Relaxed structures: K4BeP2

Films of K4BeP2 with (11-20) faces were cut to different thicknesses. Each has the bulk's composition, and bare surfaces. The in-plane lattice was held at the bulk's, and all atoms relaxed.

K4BeP2 (R-3m), relaxed in HSE06:
{"group": "R-3m", "cell": {"a": 5.579, "c": 25.17}, "sites": [["Be", "3a", 0, 0, 0], ["K", "6c", 0, 0, 0.2086], ["K", "6c", 0, 0, 0.3773], ["P", "6c", 0, 0, 0.0789]]}

K4BeP2 (R-3m), relaxed in r2SCAN+D3(BJ)-ATM:
{"group": "R-3m", "cell": {"a": 5.523, "c": 25.014}, "sites": [["Be", "3a", 0, 0, 0], ["K", "6c", 0, 0, 0.2086], ["K", "6c", 0, 0, 0.3761], ["P", "6c", 0, 0, 0.0792]]}

The (11-20) surface of K4BeP2 (R-3m), 5.5 Å film, relaxed in HSE06:
14
Lattice="8.987 -0.0171 0 -3.4464 9.0279 0 0 0 15.7543" pbc="T T F"
K 7.262 1.882 6.119
K -1.721 7.128 6.119
K 2.52 2.708 6.576
K 3.021 6.302 6.576
P 5.311 4.254 7.261
P 0.23 4.757 7.261
Be -1.723 4.514 7.432
Be 0 0 8.323
P 1.953 0.243 8.493
P 3.588 8.768 8.493
K 4.744 1.788 9.179
K 0.796 7.222 9.179
K 0.002 2.614 9.635
K 5.539 6.396 9.635

The (11-20) surface of K4BeP2 (R-3m), 5.5 Å film, relaxed in PBEsol:
14
Lattice="8.9174 0 0 -3.4028 8.9136 0 0 0 15.7543" pbc="T T F"
K 7.2 1.874 6.128
K -1.686 7.04 6.128
K 2.512 2.669 6.573
K 3.003 6.244 6.573
P 5.26 4.215 7.271
P 0.254 4.699 7.271
Be -1.701 4.457 7.463
Be 0 0 8.291
P 1.956 0.242 8.483
P 3.559 8.671 8.483
K 4.704 1.788 9.181
K 0.81 7.126 9.181
K 0.016 2.583 9.626
K 5.499 6.331 9.626

The (11-20) surface of K4BeP2 (R-3m), 5.5 Å film, relaxed in r2SCAN:
14
Lattice="8.9842 -0.0111 0 -3.4394 9.0095 0 0 0 15.7543" pbc="T T F"
K 7.273 1.902 6.101
K -1.728 7.096 6.101
K 2.534 2.707 6.578
K 3.011 6.292 6.578
P 5.311 4.261 7.276
P 0.233 4.738 7.276
Be -1.72 4.505 7.465
Be 0 0 8.289
P 1.953 0.233 8.478
P 3.592 8.765 8.478
K 4.731 1.787 9.176
K 0.814 7.212 9.176
K -0.009 2.592 9.653
K 5.553 6.407 9.653

The (11-20) surface of K4BeP2 (R-3m), 5.5 Å film, relaxed in r2SCAN+D3(BJ)-ATM:
14
Lattice="8.927 -0.0051 0 -3.4116 8.9366 0 0 0 15.7543" pbc="T T F"
K 7.226 1.884 6.096
K -1.711 7.047 6.096
K 2.53 2.669 6.562
K 2.986 6.263 6.562
P 5.271 4.238 7.265
P 0.244 4.694 7.265
Be -1.706 4.468 7.46
Be 0 0 8.294
P 1.95 0.226 8.489
P 3.565 8.706 8.489
K 4.692 1.795 9.193
K 0.824 7.137 9.193
K -0.005 2.579 9.658
K 5.521 6.353 9.658

The (11-20) surface of K4BeP2 (R-3m), 8.3 Å film, relaxed in HSE06:
21
Lattice="8.987 -0.0171 0 -3.4464 9.0279 0 0 0 18.5086" pbc="T T F"
K 7.176 1.404 6.436
K -1.635 7.607 6.436
K 2.426 2.758 6.512
Be -1.723 4.514 6.471
K 3.115 6.253 6.512
P 5.354 3.957 6.606
P 0.187 5.054 6.606
Be 0 0 9.254
P 1.917 0.52 9.254
K 4.823 1.997 9.254
K -0.238 3.28 9.254
K 5.779 5.73 9.254
K 0.717 7.013 9.254
P 3.623 8.491 9.254
P 5.354 3.957 11.903
P 0.187 5.054 11.903
K 2.426 2.758 11.997
Be -1.723 4.514 12.037
K 3.115 6.253 11.997
K 7.176 1.404 12.073
K -1.635 7.607 12.073

The (11-20) surface of K4BeP2 (R-3m), 8.3 Å film, relaxed in PBEsol:
21
Lattice="8.9174 0 0 -3.4028 8.9136 0 0 0 18.5086" pbc="T T F"
K 7.119 1.378 6.463
Be -1.701 4.457 6.506
K -1.605 7.536 6.463
K 2.401 2.725 6.557
P 5.308 3.898 6.646
P 0.206 5.016 6.646
K 3.114 6.189 6.557
Be 0 0 9.254
P 1.916 0.536 9.254
K 4.793 1.977 9.254
K -0.248 3.243 9.254
K 5.762 5.671 9.254
K 0.722 6.937 9.254
P 3.599 8.377 9.254
P 5.308 3.898 11.862
P 0.206 5.016 11.862
K 7.119 1.378 12.046
K 2.401 2.725 11.952
Be -1.701 4.457 12.003
K 3.114 6.189 11.952
K -1.605 7.536 12.046

The (11-20) surface of K4BeP2 (R-3m), 8.3 Å film, relaxed in r2SCAN:
21
Lattice="8.9842 -0.0111 0 -3.4394 9.0095 0 0 0 18.5086" pbc="T T F"
K 7.185 1.389 6.424
K -1.641 7.609 6.424
K 2.423 2.755 6.547
Be -1.72 4.505 6.478
K 3.122 6.243 6.547
P 5.359 3.942 6.625
P 0.186 5.057 6.625
Be 0 0 9.254
P 1.915 0.528 9.254
K 4.827 1.987 9.254
K -0.285 3.261 9.254
K 5.83 5.738 9.254
K 0.718 7.011 9.254
P 3.63 8.47 9.254
P 5.359 3.942 11.884
P 0.186 5.057 11.884
K 2.423 2.755 11.961
Be -1.72 4.505 12.03
K 3.122 6.243 11.961
K 7.185 1.389 12.085
K -1.641 7.609 12.085

The (11-20) surface of K4BeP2 (R-3m), 8.3 Å film, relaxed in r2SCAN+D3(BJ)-ATM:
21
Lattice="8.927 -0.0051 0 -3.4116 8.9366 0 0 0 18.5086" pbc="T T F"
K 7.144 1.364 6.428
K -1.628 7.568 6.428
Be -1.706 4.468 6.482
K 2.403 2.724 6.565
P 5.322 3.905 6.636
P 0.193 5.027 6.636
K 3.112 6.207 6.565
Be 0 0 9.254
P 1.908 0.532 9.254
K 4.799 1.975 9.254
K -0.299 3.232 9.254
K 5.815 5.7 9.254
K 0.716 6.956 9.254
P 3.607 8.4 9.254
K 2.403 2.724 11.944
P 5.322 3.905 11.872
P 0.193 5.027 11.872
K 3.112 6.207 11.944
Be -1.706 4.468 12.026
K 7.144 1.364 12.081
K -1.628 7.568 12.081

The (11-20) surface of K4BeP2 (R-3m), 11.0 Å film, relaxed in HSE06:
28
Lattice="8.987 -0.0171 0 -3.4464 9.0279 0 0 0 21.2629" pbc="T T F"
K 7.252 1.459 6.368
K -1.711 7.552 6.368
K 2.433 2.753 6.494
K 3.108 6.258 6.494
Be -1.723 4.514 6.643
P 5.355 3.961 6.729
P 0.186 5.05 6.729
Be 0 0 8.978
P 1.896 0.587 8.998
P 3.645 8.424 8.998
K 4.86 1.919 9.264
K 0.681 7.092 9.264
K -0.125 3.331 9.377
K 5.665 5.68 9.377
K 7.388 1.166 11.886
K -1.848 7.845 11.886
K 2.404 2.578 11.999
K 3.137 6.433 11.999
P 5.368 3.91 12.265
Be -1.723 4.514 12.285
P 0.173 5.1 12.265
P 1.909 0.536 14.534
P 3.632 8.475 14.534
Be 0 0 14.62
K 4.831 1.744 14.769
K 0.71 7.266 14.769
K 0.012 3.038 14.895
K 5.528 5.973 14.895

The (11-20) surface of K4BeP2 (R-3m), 11.0 Å film, relaxed in PBEsol:
28
Lattice="8.9174 0 0 -3.4028 8.9136 0 0 0 21.2629" pbc="T T F"
K 7.188 1.435 6.416
K -1.673 7.479 6.416
K 2.412 2.72 6.546
K 3.102 6.194 6.546
Be -1.701 4.457 6.695
P 5.307 3.906 6.782
P 0.207 5.008 6.782
Be 0 0 8.999
P 1.896 0.596 9.025
P 3.618 8.317 9.025
K 4.83 1.906 9.297
K 0.685 7.008 9.297
K -0.129 3.292 9.393
K 5.644 5.621 9.393
K 7.345 1.165 11.87
K -1.83 7.749 11.87
K 2.386 2.551 11.966
K 3.128 6.362 11.966
P 5.32 3.86 12.238
P 0.195 5.053 12.238
Be -1.701 4.457 12.264
P 1.909 0.551 14.48
P 3.606 8.363 14.48
Be 0 0 14.568
K 4.804 1.737 14.717
K 0.711 7.177 14.717
K 0.028 3.022 14.847
K 5.487 5.892 14.847

The (11-20) surface of K4BeP2 (R-3m), 11.0 Å film, relaxed in r2SCAN:
28
Lattice="8.9842 -0.0111 0 -3.4394 9.0095 0 0 0 21.2629" pbc="T T F"
K 7.254 1.447 6.366
K -1.709 7.552 6.366
K 2.435 2.751 6.515
K 3.11 6.248 6.515
P 5.358 3.949 6.748
Be -1.72 4.505 6.655
P 0.187 5.049 6.748
Be 0 0 8.985
P 1.894 0.592 9.013
P 3.651 8.407 9.013
K 4.861 1.919 9.289
K 0.684 7.08 9.289
K -0.156 3.314 9.383
K 5.7 5.684 9.383
K 7.42 1.179 11.88
K -1.875 7.819 11.88
K 2.404 2.575 11.974
K 3.141 6.423 11.974
P 5.37 3.902 12.25
Be -1.72 4.505 12.278
P 0.174 5.097 12.25
P 1.907 0.545 14.515
P 3.638 8.454 14.515
Be 0 0 14.608
K 4.83 1.743 14.748
K 0.715 7.256 14.748
K 0.011 3.047 14.897
K 5.534 5.951 14.897

The (11-20) surface of K4BeP2 (R-3m), 11.0 Å film, relaxed in r2SCAN+D3(BJ)-ATM:
28
Lattice="8.927 -0.0051 0 -3.4116 8.9366 0 0 0 21.2629" pbc="T T F"
K 7.204 1.42 6.383
K -1.689 7.511 6.383
K 2.417 2.721 6.535
K 3.099 6.211 6.535
Be -1.706 4.468 6.666
P 5.321 3.912 6.768
P 0.195 5.019 6.768
Be 0 0 9.001
P 1.889 0.592 9.034
P 3.627 8.34 9.034
K 4.834 1.912 9.315
K 0.681 7.019 9.315
K -0.17 3.283 9.387
K 5.685 5.648 9.387
K 7.391 1.18 11.876
K 2.387 2.551 11.948
K 3.129 6.381 11.948
K -1.876 7.751 11.876
P 5.332 3.871 12.229
P 0.183 5.06 12.229
Be -1.706 4.468 12.261
P 1.901 0.551 14.495
P 3.615 8.381 14.495
Be 0 0 14.597
K 4.804 1.743 14.728
K 0.711 7.189 14.728
K 0.017 3.043 14.88
K 5.498 5.889 14.88

The (11-20) surface of K4BeP2 (R-3m), 13.8 Å film, relaxed in HSE06:
35
Lattice="8.987 -0.0171 0 -3.4464 9.0279 0 0 0 24.0172" pbc="T T F"
K 7.22 1.424 6.364
K -1.679 7.586 6.364
K 2.427 2.76 6.482
Be -1.723 4.514 6.526
K 3.114 6.25 6.482
P 5.358 3.95 6.643
P 0.182 5.061 6.643
Be 0 0 9.064
P 1.894 0.596 9.076
P 3.647 8.415 9.076
K 4.862 1.944 9.229
K 0.679 7.067 9.229
K -0.198 3.304 9.284
K 5.739 5.707 9.284
K 7.281 1.051 12.009
K 2.358 2.64 12.009
P 5.402 3.807 12.009
Be -1.723 4.514 12.009
P 0.139 5.204 12.009
K 3.183 6.371 12.009
K -1.74 7.96 12.009
K -0.198 3.304 14.733
K 5.739 5.707 14.733
K 4.862 1.944 14.788
K 0.679 7.067 14.788
P 1.894 0.596 14.941
P 3.647 8.415 14.941
Be 0 0 14.953
P 5.358 3.95 17.375
P 0.182 5.061 17.375
K 2.427 2.76 17.535
Be -1.723 4.514 17.491
K 3.114 6.25 17.535
K 7.22 1.424 17.653
K -1.679 7.586 17.653

The (11-20) surface of K4BeP2 (R-3m), 13.8 Å film, relaxed in PBEsol:
35
Lattice="8.9174 0 0 -3.4028 8.9136 0 0 0 24.0172" pbc="T T F"
K 7.155 1.398 6.431
K -1.641 7.516 6.431
K 2.404 2.728 6.556
Be -1.701 4.457 6.595
K 3.111 6.186 6.556
P 5.311 3.893 6.716
P 0.203 5.021 6.716
Be 0 0 9.101
P 1.894 0.606 9.119
P 3.621 8.308 9.119
K 4.829 1.926 9.274
K -0.199 3.266 9.318
K 5.714 5.648 9.318
K 0.686 6.988 9.274
K 7.242 1.053 12.009
K 2.339 2.612 12.009
P 5.353 3.761 12.009
Be -1.701 4.457 12.009
P 0.161 5.152 12.009
K 3.176 6.302 12.009
K -1.727 7.861 12.009
K 4.829 1.926 14.743
K -0.199 3.266 14.7
K 5.714 5.648 14.7
K 0.686 6.988 14.743
Be 0 0 14.916
P 1.894 0.606 14.898
P 3.621 8.308 14.898
P 5.311 3.893 17.301
P 0.203 5.021 17.301
Be -1.701 4.457 17.423
K 2.404 2.728 17.461
K 3.111 6.186 17.461
K 7.155 1.398 17.586
K -1.641 7.516 17.586

The (11-20) surface of K4BeP2 (R-3m), 13.8 Å film, relaxed in r2SCAN:
35
Lattice="8.9842 -0.0111 0 -3.4394 9.0095 0 0 0 24.0172" pbc="T T F"
K 7.228 1.413 6.366
K -1.683 7.585 6.366
K 2.428 2.758 6.505
Be -1.72 4.505 6.539
K 3.117 6.241 6.505
P 5.361 3.938 6.662
P 0.183 5.06 6.662
Be 0 0 9.073
P 1.892 0.601 9.089
P 3.653 8.398 9.089
K 4.859 1.939 9.243
K 0.685 7.06 9.243
K -0.222 3.289 9.292
K 5.767 5.71 9.292
K 7.304 1.058 12.009
K 2.357 2.635 12.009
P 5.404 3.8 12.009
Be -1.72 4.505 12.009
P 0.14 5.198 12.009
K 3.187 6.364 12.009
K -1.759 7.941 12.009
K -0.222 3.289 14.725
K 5.767 5.71 14.725
K 4.859 1.939 14.774
K 0.685 7.06 14.774
Be 0 0 14.945
P 1.892 0.601 14.929
P 3.653 8.398 14.929
P 5.361 3.938 17.355
P 0.183 5.06 17.355
K 2.428 2.758 17.512
Be -1.72 4.505 17.478
K 3.117 6.241 17.512
K 7.228 1.413 17.651
K -1.683 7.585 17.651

The (11-20) surface of K4BeP2 (R-3m), 13.8 Å film, relaxed in r2SCAN+D3(BJ)-ATM:
35
Lattice="8.927 -0.0051 0 -3.4116 8.9366 0 0 0 24.0172" pbc="T T F"
K 7.18 1.386 6.395
K -1.665 7.546 6.395
K 2.409 2.728 6.537
K 3.107 6.204 6.537
Be -1.706 4.468 6.561
P 5.325 3.9 6.692
P 0.191 5.031 6.692
Be 0 0 9.097
P 1.886 0.602 9.117
P 3.629 8.33 9.117
K 4.83 1.928 9.271
K -0.231 3.259 9.308
K 5.746 5.672 9.308
K 0.685 7.003 9.271
K 7.275 1.06 12.009
K 2.339 2.609 12.009
P 5.365 3.775 12.009
Be -1.706 4.468 12.009
P 0.15 5.157 12.009
K 3.176 6.323 12.009
K -1.759 7.871 12.009
K 4.83 1.928 14.746
K -0.231 3.259 14.71
K 5.746 5.672 14.71
K 0.685 7.003 14.746
Be 0 0 14.92
P 1.886 0.602 14.9
P 3.629 8.33 14.9
P 5.325 3.9 17.325
P 0.191 5.031 17.325
K 2.409 2.728 17.481
Be -1.706 4.468 17.456
K 3.107 6.204 17.481
K 7.18 1.386 17.623
K -1.665 7.546 17.623
